Orthorhombic CdVF5 from first principles

The starting structure is that of SrSbF5 (Pbcm), with Sb replaced by V, and Sr replaced by Cd.

Method
VASP relaxed the atoms and the lattice in PBE+U, with PBE PAW potentials (F, V_pv, Cd), a 520 eV cutoff, Gaussian smearing of 0.05 eV, U = 3.25 eV on V d and 6×2×2 k-points along the computed cell's own vectors. r2SCAN was run once at that geometry, with no U, from the same starting spins. The spins are collinear and spin–orbit coupling is left out, so no moment has an orbital part. An atom's moment is the part within a sphere round it, so the atoms' moments needn't add up to the cell's. In a test, such moments on V to Ni lay typically 0.2 to 0.4 μB from measured ordered moments. In a test, a search of spin orders like the one below ended with antiparallel spins for three in four known antiferromagnets, and with parallel ones for seven in eight ferromagnets.

Computing times, on virtual CPUs of a shared Intel Xeon server
Method | k-points | Work | Runs | Total CPU time
PBE+U (VASP) | 6×2×2 | 1 cell of 28 atoms, relaxed | 4 | 3.3 h
r2SCAN (VASP) | 6×2×2 | 1 cell of 28 atoms, fixed geometry | 1 | 1.8 h
A total includes any relaxation, mostly from another method's geometry, and further runs for band edges, spin states, other properties or references, whose cells and meshes can differ.

The atoms moved far, or the cell changed much in shape, as it relaxed. So its bonds may not be those of the starting structure. The PBE+U formation energy is against the pure elements, each relaxed by the same method but with no U on V. It includes the fitted corrections of Wang et al. (2021) that the Materials Project uses: −0.462 eV for each F and −1.700 eV for each V. In a test on known compounds, such values lay typically 0.05 eV per atom from measured enthalpies, and over 0.18 in one case of ten. It doesn't show whether the crystal is stable against other compounds.

Structure
The crystal is orthorhombic (Cmcm). Its 28-atom cell in POSCAR format:
CdVF5
1.0
3.9655 0 0
0 10.5881 0
0 0 10.1265
F V Cd
20 4 4
Direct
0.25 0.9235 0.3858
0.25 0.5765 0.6142
0.75 0.4235 0.1142
0.75 0.0765 0.8858
0.75 0.0765 0.6142
0.75 0.4235 0.3858
0.25 0.5765 0.8858
0.25 0.9235 0.1142
0.75 0.0718 0.25
0.75 0.4282 0.75
0.25 0.5718 0.25
0.25 0.9282 0.75
0.75 0.6837 0.1118
0.75 0.8163 0.8882
0.25 0.1837 0.3882
0.25 0.3163 0.6118
0.25 0.3163 0.8882
0.25 0.1837 0.1118
0.75 0.8163 0.6118
0.75 0.6837 0.3882
0.25 0.0515 0.25
0.25 0.4485 0.75
0.75 0.5515 0.25
0.75 0.9485 0.75
0.75 0.25 0
0.25 0.75 0.5
0.25 0.75 0
0.75 0.25 0.5

Spin moments in μB, in the same order of atoms:
PBE+U: 0.00 0.00 0.00 0.00 0.00 0.00 0.00 0.00 0.02 0.02 0.02 0.02 −0.01 −0.01 −0.01 −0.01 −0.01 −0.01 −0.01 −0.01 1.90 1.90 1.90 1.90 0.00 0.00 0.00 0.00
r2SCAN: 0.00 0.00 0.00 0.00 0.00 0.00 0.00 0.00 0.04 0.04 0.04 0.04 −0.01 −0.01 −0.01 −0.01 −0.01 −0.01 −0.01 −0.01 1.86 1.86 1.86 1.86 0.00 0.00 0.00 0.00

Results
Net spin moment of the 28-atom cell: PBE+U gives 8.00 μB, r2SCAN gives 8.00 μB
Formation energy: PBE+U gives −2.896 eV/atom
Volume: PBE+U gives 15.19 Å³ per atom

In PBE+U the state given has parallel spins, and a gap at the computed k-points. Its spins started with sizes of 3 μB on V. The crystal was first relaxed from a start with parallel spins, and two other patterns of signs were then tried at that geometry. The first state is the one given. The nearest other had antiparallel spins that cancel, and lay within 1 meV per atom of V of it, above or below. So small a difference leaves the true order open. The relaxation kept the symmetry of the atoms and their starting spins. Any distortions of under 0.02 Å were then averaged out. The crystal started in the space group Pbcm and ended in Cmcm.